Relaxed structures: Sn4GeSi7

In Sn4GeSi7, one Sn atom in 12 (site 2 of 4) was replaced by Al, Ga or Bi. All runs used one cell of 36 atoms, in which the atoms and the lattice relaxed.

Sn4GeSi7 (P1), relaxed in r2SCAN:
36
Lattice="1.8908 -4.1025 -8.0474 9.0123 6.154 0.0071 9.012 -6.1536 0.0072" pbc="T T T"
Si 12.384 -8.204 -7.738
Si 12.384 -4.101 -7.738
Si 12.384 0.001 -7.738
Sn 13.88 -6.153 -7.377
Sn 4.868 -4.101 -7.385
Sn 13.88 -2.05 -7.377
Sn 8.8 -6.155 -6.413
Sn 17.812 -4.103 -6.406
Sn 8.8 -2.052 -6.413
Sn 10.567 -8.206 -5.948
Sn 10.567 -4.104 -5.948
Sn 10.567 -0.001 -5.948
Si 5.609 -4.102 -4.869
Si 14.622 -2.051 -4.862
Si 5.61 0.001 -4.869
Ge 6.911 -6.153 -4.561
Ge 15.923 -4.102 -4.554
Ge 6.911 -2.051 -4.561
Si 11.574 -4.102 -3.576
Si 2.562 -2.051 -3.583
Si 11.574 0 -3.576
Si 12.838 -2.051 -3.292
Si 3.826 0 -3.299
Si 12.838 2.052 -3.292
Si 7.935 -6.153 -2.379
Si 7.935 -2.051 -2.379
Si 7.935 2.052 -2.38
Sn 9.464 -4.102 -2.048
Sn 9.464 0 -2.048
Sn 9.464 4.103 -2.048
Si 13.876 -2.051 -1.15
Si 4.864 0 -1.157
Si 13.876 2.051 -1.15
Si 6.123 -2.052 -0.859
Si 15.135 0 -0.851
Si 6.123 2.051 -0.859

Sn4GeSi7 (P1), relaxed in PBEsol:
36
Lattice="1.8864 -4.0865 -8.032 8.9797 6.1301 0.0044 8.979 -6.129 0.0041" pbc="T T T"
Si 12.344 -8.172 -7.728
Si 12.344 -4.085 -7.728
Si 12.344 0.001 -7.728
Sn 13.844 -6.129 -7.368
Sn 4.865 -4.086 -7.372
Sn 13.845 -2.042 -7.367
Sn 8.755 -6.13 -6.407
Sn 17.735 -4.086 -6.402
Sn 8.756 -2.043 -6.407
Sn 10.535 -8.173 -5.937
Sn 10.535 -4.087 -5.937
Sn 10.536 0 -5.936
Si 5.583 -4.086 -4.86
Si 14.562 -2.042 -4.856
Si 5.583 0 -4.86
Ge 6.88 -6.129 -4.55
Ge 15.859 -4.086 -4.545
Ge 6.88 -2.043 -4.55
Si 11.535 -4.085 -3.568
Si 2.556 -2.042 -3.572
Si 11.535 0.002 -3.568
Si 12.788 -2.042 -3.288
Si 3.809 0.001 -3.292
Si 12.788 2.045 -3.287
Si 7.91 -6.129 -2.377
Si 7.91 -2.043 -2.377
Si 7.911 2.043 -2.377
Sn 9.432 -4.086 -2.048
Sn 9.433 0 -2.048
Sn 9.433 4.087 -2.048
Si 13.831 -2.043 -1.157
Si 4.852 0 -1.161
Si 13.831 2.044 -1.157
Si 6.102 -2.044 -0.864
Si 15.082 0 -0.86
Si 6.102 2.043 -0.864

Sn4GeSi7 (P1), relaxed in HSE06:
36
Lattice="1.8887 -4.0995 -8.0363 9.0012 6.1496 0.0068 9.001 -6.1493 0.007" pbc="T T T"
Si 12.371 -8.198 -7.727
Si 12.371 -4.099 -7.727
Si 12.371 0.001 -7.727
Sn 13.863 -6.149 -7.369
Sn 4.862 -4.099 -7.376
Sn 13.863 -2.049 -7.369
Sn 8.794 -6.15 -6.405
Sn 17.795 -4.1 -6.398
Sn 8.794 -2.05 -6.405
Sn 10.552 -8.2 -5.942
Sn 10.552 -4.1 -5.942
Sn 10.552 -0.001 -5.943
Si 5.602 -4.099 -4.866
Si 14.603 -2.049 -4.859
Si 5.602 0 -4.866
Ge 6.905 -6.149 -4.557
Ge 6.905 -2.049 -4.557
Ge 15.906 -4.099 -4.55
Si 11.555 -4.099 -3.573
Si 2.554 -2.05 -3.58
Si 11.555 0 -3.573
Si 12.821 -2.05 -3.289
Si 3.82 0 -3.296
Si 12.821 2.05 -3.289
Si 7.928 -6.149 -2.373
Si 7.928 -2.05 -2.373
Si 7.928 2.05 -2.373
Sn 9.453 -4.099 -2.043
Sn 9.453 0 -2.043
Sn 9.453 4.1 -2.043
Si 4.857 0 -1.154
Si 13.858 -2.05 -1.147
Si 13.858 2.05 -1.148
Si 6.115 -2.05 -0.854
Si 6.116 2.05 -0.854
Si 15.117 0 -0.847

Al substituting for Sn (site 2 of 4) in Sn4GeSi7 (P1), 1 in 12, relaxed in r2SCAN:
36
Lattice="1.8858 -4.0353 -8.0426 9.061 6.0511 0.0253 9.0621 -6.0526 0.0244" pbc="T T T"
Si 12.435 -8.071 -7.729
Si 12.41 -4.034 -7.709
Si 12.41 -0.008 -7.705
Sn 4.886 -4.045 -7.362
Sn 13.953 -2.021 -7.354
Sn 13.949 -6.044 -7.334
Sn 8.831 -6.004 -6.407
Sn 17.893 -4.084 -6.367
Al 8.728 -2.02 -6.425
Sn 10.65 -8.067 -5.918
Sn 10.602 -3.863 -5.923
Sn 10.601 -0.172 -5.919
Si 5.641 -4.012 -4.855
Si 5.638 -0.022 -4.851
Si 14.69 -2.021 -4.837
Ge 7.015 -2.015 -4.615
Ge 6.943 -6.046 -4.55
Ge 16.004 -4.043 -4.513
Si 11.628 -4.03 -3.56
Si 2.57 -2.017 -3.56
Si 11.628 -0.007 -3.556
Si 3.85 0.005 -3.289
Si 12.915 2.013 -3.27
Si 12.916 -2.018 -3.249
Si 7.974 -6.054 -2.371
Si 7.962 -2.012 -2.398
Si 7.949 2.011 -2.35
Sn 9.515 -4.026 -2.038
Sn 9.517 0 -2.03
Sn 9.511 4.023 -2.024
Si 13.955 -2.034 -1.111
Si 4.885 0.014 -1.144
Si 13.953 2.014 -1.123
Si 6.163 -2.009 -0.863
Si 15.225 -0.009 -0.822
Si 6.183 2.014 -0.772

Al substituting for Sn (site 2 of 4) in Sn4GeSi7 (P1), 1 in 12, relaxed in PBEsol:
36
Lattice="1.8804 -4.0198 -8.0228 9.0377 6.0278 0.0259 9.0388 -6.0294 0.025" pbc="T T T"
Si 12.404 -8.04 -7.71
Si 12.379 -4.019 -7.689
Si 12.379 -0.008 -7.685
Sn 13.922 -6.021 -7.316
Sn 4.881 -4.029 -7.343
Sn 13.925 -2.013 -7.339
Sn 8.806 -5.973 -6.39
Sn 17.846 -4.075 -6.351
Al 8.687 -2.013 -6.414
Sn 10.621 -8.035 -5.901
Sn 10.575 -3.834 -5.904
Sn 10.574 -0.186 -5.9
Si 5.621 -3.996 -4.842
Si 14.646 -2.013 -4.827
Si 5.616 -0.023 -4.839
Ge 6.99 -2.008 -4.597
Ge 6.921 -6.023 -4.538
Ge 15.959 -4.028 -4.502
Si 11.597 -4.014 -3.547
Si 2.562 -2.01 -3.548
Si 11.598 -0.007 -3.542
Si 3.835 0.005 -3.28
Si 12.878 2.005 -3.259
Si 12.88 -2.01 -3.239
Si 7.955 -6.031 -2.366
Si 7.943 -2.004 -2.39
Si 7.931 2.002 -2.347
Sn 9.491 -4.01 -2.033
Sn 9.495 0 -2.025
Sn 9.488 4.007 -2.018
Si 13.924 -2.026 -1.11
Si 4.874 0.014 -1.145
Si 13.923 2.006 -1.121
Si 6.149 -2 -0.86
Si 15.19 -0.009 -0.82
Si 6.169 2.006 -0.776

Al substituting for Sn (site 2 of 4) in Sn4GeSi7 (P1), 1 in 12, relaxed in HSE06:
36
Lattice="1.884 -4.0292 -8.0361 9.0546 6.043 0.0253 9.0548 -6.0432 0.0246" pbc="T T T"
Si 12.427 -8.058 -7.722
Si 12.405 -4.026 -7.703
Si 12.406 -0.007 -7.699
Sn 4.884 -4.038 -7.356
Sn 13.94 -6.035 -7.329
Sn 13.945 -2.017 -7.349
Sn 8.823 -5.991 -6.402
Sn 17.878 -4.081 -6.364
Al 8.714 -2.017 -6.424
Sn 10.641 -8.055 -5.915
Sn 10.6 -3.854 -5.919
Sn 10.599 -0.174 -5.915
Si 5.633 -4.006 -4.852
Si 14.677 -2.017 -4.836
Si 5.629 -0.021 -4.849
Ge 7.006 -2.012 -4.605
Ge 6.938 -6.036 -4.545
Ge 15.992 -4.037 -4.51
Si 11.615 -4.022 -3.556
Si 2.563 -2.014 -3.558
Si 11.616 -0.006 -3.551
Si 3.843 0.005 -3.288
Si 12.902 2.011 -3.267
Si 12.904 -2.014 -3.247
Si 7.97 -6.045 -2.365
Si 7.958 -2.008 -2.39
Si 7.947 2.008 -2.347
Sn 9.508 -4.019 -2.033
Sn 9.511 0.001 -2.026
Sn 9.505 4.018 -2.02
Si 13.943 -2.03 -1.11
Si 4.878 0.015 -1.144
Si 13.943 2.013 -1.122
Si 6.157 -2.004 -0.861
Si 15.214 -0.008 -0.821
Si 6.177 2.012 -0.776

Ga substituting for Sn (site 2 of 4) in Sn4GeSi7 (P1), 1 in 12, relaxed in r2SCAN:
36
Lattice="1.8842 -4.0362 -8.0325 9.0497 6.0523 0.0245 9.0509 -6.054 0.0237" pbc="T T T"
Si 12.424 -8.073 -7.719
Si 12.389 -4.031 -7.695
Si 12.389 -0.012 -7.69
Sn 4.878 -4.05 -7.353
Sn 13.929 -6.041 -7.324
Sn 13.936 -2.022 -7.346
Sn 8.819 -6.01 -6.405
Sn 17.869 -4.081 -6.353
Ga 8.712 -2.02 -6.426
Sn 10.64 -8.067 -5.91
Sn 10.564 -3.859 -5.924
Sn 10.564 -0.178 -5.918
Si 5.643 -4.014 -4.855
Si 14.672 -2.022 -4.83
Si 5.639 -0.022 -4.849
Ge 7.022 -2.016 -4.626
Ge 6.937 -6.049 -4.545
Ge 15.983 -4.042 -4.498
Si 11.612 -4.029 -3.565
Si 2.572 -2.016 -3.554
Si 11.613 -0.011 -3.559
Si 3.851 0.007 -3.287
Si 12.901 2.012 -3.273
Si 12.901 -2.021 -3.244
Si 7.966 -6.056 -2.367
Si 7.961 -2.013 -2.405
Si 7.94 2.012 -2.333
Sn 9.507 -4.028 -2.037
Sn 9.508 0.001 -2.028
Sn 9.502 4.024 -2.021
Si 13.94 -2.034 -1.103
Si 4.881 0.015 -1.139
Si 13.935 2.013 -1.126
Si 6.157 -2.011 -0.873
Si 15.207 -0.008 -0.819
Si 6.179 2.016 -0.744

Ga substituting for Sn (site 2 of 4) in Sn4GeSi7 (P1), 1 in 12, relaxed in PBEsol:
36
Lattice="1.8788 -4.0212 -8.0123 9.0262 6.0297 0.025 9.0276 -6.0317 0.0243" pbc="T T T"
Si 12.394 -8.044 -7.7
Si 12.357 -4.017 -7.675
Si 12.356 -0.013 -7.67
Sn 13.901 -6.018 -7.306
Sn 4.873 -4.036 -7.334
Sn 13.907 -2.014 -7.33
Sn 8.794 -5.983 -6.389
Ga 8.674 -2.013 -6.413
Sn 17.821 -4.069 -6.336
Sn 10.614 -8.037 -5.892
Sn 10.535 -3.831 -5.905
Sn 10.535 -0.191 -5.899
Si 5.623 -3.998 -4.841
Si 14.628 -2.014 -4.82
Si 5.618 -0.023 -4.836
Ge 7 -2.008 -4.61
Ge 6.915 -6.027 -4.533
Ge 15.937 -4.027 -4.485
Si 11.582 -4.014 -3.553
Si 2.564 -2.009 -3.541
Si 11.582 -0.011 -3.547
Si 3.836 0.008 -3.278
Si 12.864 2.004 -3.263
Si 12.864 -2.013 -3.233
Si 7.949 -6.034 -2.361
Si 7.942 -2.005 -2.397
Si 7.92 2.003 -2.328
Sn 9.484 -4.013 -2.031
Sn 9.486 0.001 -2.023
Sn 9.478 4.008 -2.015
Si 13.909 -2.027 -1.102
Si 4.871 0.016 -1.139
Si 13.904 2.005 -1.125
Si 6.143 -2.003 -0.871
Si 15.172 -0.008 -0.816
Si 6.164 2.007 -0.745

Ga substituting for Sn (site 2 of 4) in Sn4GeSi7 (P1), 1 in 12, relaxed in HSE06:
36
Lattice="1.8827 -4.0303 -8.0277 9.0458 6.0447 0.0246 9.0461 -6.0449 0.0241" pbc="T T T"
Si 12.419 -8.06 -7.713
Si 12.389 -4.024 -7.692
Si 12.389 -0.011 -7.688
Sn 13.924 -6.033 -7.321
Sn 4.877 -4.042 -7.349
Sn 13.932 -2.017 -7.342
Sn 8.814 -5.997 -6.401
Sn 17.86 -4.078 -6.352
Ga 8.698 -2.017 -6.425
Sn 10.634 -8.056 -5.908
Sn 10.569 -3.851 -5.92
Sn 10.569 -0.179 -5.914
Si 5.634 -4.008 -4.852
Si 14.664 -2.017 -4.83
Si 5.63 -0.021 -4.847
Ge 7.012 -2.013 -4.614
Ge 6.934 -6.04 -4.541
Ge 15.976 -4.036 -4.497
Si 11.603 -4.022 -3.56
Si 2.565 -2.014 -3.554
Si 11.604 -0.01 -3.554
Si 3.844 0.007 -3.286
Si 12.892 2.01 -3.27
Si 12.893 -2.016 -3.243
Si 7.965 -6.046 -2.362
Si 7.958 -2.009 -2.395
Si 7.94 2.009 -2.332
Sn 9.502 -4.022 -2.032
Sn 9.504 0.002 -2.024
Sn 9.498 4.019 -2.017
Si 13.931 -2.03 -1.104
Si 4.876 0.016 -1.14
Si 13.929 2.012 -1.124
Si 6.152 -2.006 -0.868
Si 15.2 -0.007 -0.818
Si 6.173 2.013 -0.755

Bi substituting for Sn (site 2 of 4) in Sn4GeSi7 (P1), 1 in 12, relaxed in r2SCAN:
36
Lattice="1.9127 -4.1011 -8.1088 9.0145 6.1542 -0.018 9.0141 -6.1536 -0.0158" pbc="T T T"
Si 12.406 -8.202 -7.818
Si 12.436 -4.1 -7.835
Si 12.438 -0.001 -7.842
Sn 13.927 -6.164 -7.466
Sn 13.932 -2.051 -7.459
Sn 4.908 -4.089 -7.442
Sn 8.791 -6.153 -6.47
Sn 17.815 -4.101 -6.526
Bi 8.782 -2.05 -6.489
Sn 10.582 -8.205 -6.023
Sn 10.647 -4.17 -6.013
Sn 10.649 0.072 -6.023
Si 5.598 -4.113 -4.897
Si 14.639 -2.051 -4.927
Si 5.6 0.013 -4.903
Ge 6.92 -6.151 -4.59
Ge 15.944 -4.104 -4.64
Ge 6.826 -2.05 -4.479
Si 11.586 -4.094 -3.613
Si 2.567 -2.053 -3.627
Si 11.588 -0.005 -3.622
Si 12.851 -2.052 -3.356
Si 3.822 -0.001 -3.333
Si 12.838 2.055 -3.342
Si 7.966 2.053 -2.455
Si 7.943 -6.153 -2.411
Si 7.937 -2.051 -2.359
Sn 9.474 -4.103 -2.077
Sn 9.478 -0.003 -2.085
Sn 9.483 4.109 -2.094
Si 13.884 -2.047 -1.22
Si 4.863 -0.004 -1.197
Si 13.886 2.052 -1.201
Si 6.11 2.052 -1.028
Si 6.117 -2.049 -0.867
Si 15.145 -0.001 -0.918

Bi substituting for Sn (site 2 of 4) in Sn4GeSi7 (P1), 1 in 12, relaxed in PBEsol:
36
Lattice="1.9054 -4.0907 -8.0776 8.9817 6.1415 -0.019 8.9795 -6.1384 -0.0155" pbc="T T T"
Si 12.362 -8.182 -7.789
Si 12.392 -4.087 -7.806
Si 12.395 0 -7.814
Sn 13.88 -6.147 -7.439
Sn 4.896 -4.08 -7.418
Sn 13.89 -2.044 -7.432
Sn 8.746 -6.14 -6.451
Sn 17.734 -4.081 -6.5
Bi 8.75 -2.039 -6.461
Sn 10.544 -8.182 -5.998
Sn 10.606 -4.168 -5.989
Sn 10.611 0.089 -5.998
Si 5.571 -4.106 -4.883
Si 14.579 -2.045 -4.906
Si 5.574 0.016 -4.887
Ge 6.886 -6.137 -4.57
Ge 15.873 -4.092 -4.613
Ge 6.794 -2.046 -4.469
Si 11.546 -4.083 -3.595
Si 2.561 -2.047 -3.609
Si 11.549 -0.002 -3.604
Si 12.798 -2.046 -3.342
Si 3.804 0 -3.319
Si 12.786 2.054 -3.331
Si 7.916 -6.138 -2.4
Si 7.915 -2.047 -2.355
Si 7.942 2.05 -2.438
Sn 9.44 -4.094 -2.072
Sn 9.445 -0.002 -2.079
Sn 9.45 4.101 -2.088
Si 13.836 -2.038 -1.214
Si 4.851 -0.005 -1.193
Si 13.841 2.05 -1.203
Si 6.085 2.048 -1.016
Si 6.093 -2.044 -0.873
Si 15.086 0.002 -0.918

Bi substituting for Sn (site 2 of 4) in Sn4GeSi7 (P1), 1 in 12, relaxed in HSE06:
36
Lattice="1.9101 -4.0953 -8.0983 9.0026 6.1451 -0.0177 9.003 -6.1456 -0.0151" pbc="T T T"
Si 12.392 -8.192 -7.806
Si 12.42 -4.093 -7.823
Si 12.421 -0.003 -7.83
Sn 13.908 -6.154 -7.456
Sn 4.901 -4.085 -7.434
Sn 13.915 -2.048 -7.449
Sn 8.783 -6.145 -6.462
Sn 17.795 -4.096 -6.518
Bi 8.77 -2.048 -6.481
Sn 10.569 -8.194 -6.017
Sn 10.631 -4.161 -6.007
Sn 10.631 0.067 -6.017
Si 5.59 -4.108 -4.895
Si 14.62 -2.049 -4.922
Si 5.592 0.015 -4.9
Ge 6.915 -6.142 -4.585
Ge 15.927 -4.099 -4.633
Ge 6.819 -2.047 -4.473
Si 11.567 -4.088 -3.61
Si 2.561 -2.05 -3.624
Si 11.567 -0.006 -3.619
Si 12.833 -2.05 -3.352
Si 3.816 -0.001 -3.33
Si 12.82 2.052 -3.34
Si 7.937 -6.145 -2.404
Si 7.931 -2.049 -2.353
Si 7.959 2.05 -2.447
Sn 9.463 -4.097 -2.072
Sn 9.467 -0.003 -2.079
Sn 9.472 4.103 -2.089
Si 13.864 -2.045 -1.216
Si 4.856 -0.005 -1.194
Si 13.867 2.048 -1.199
Si 6.103 2.049 -1.022
Si 6.11 -2.046 -0.864
Si 15.126 -0.002 -0.914
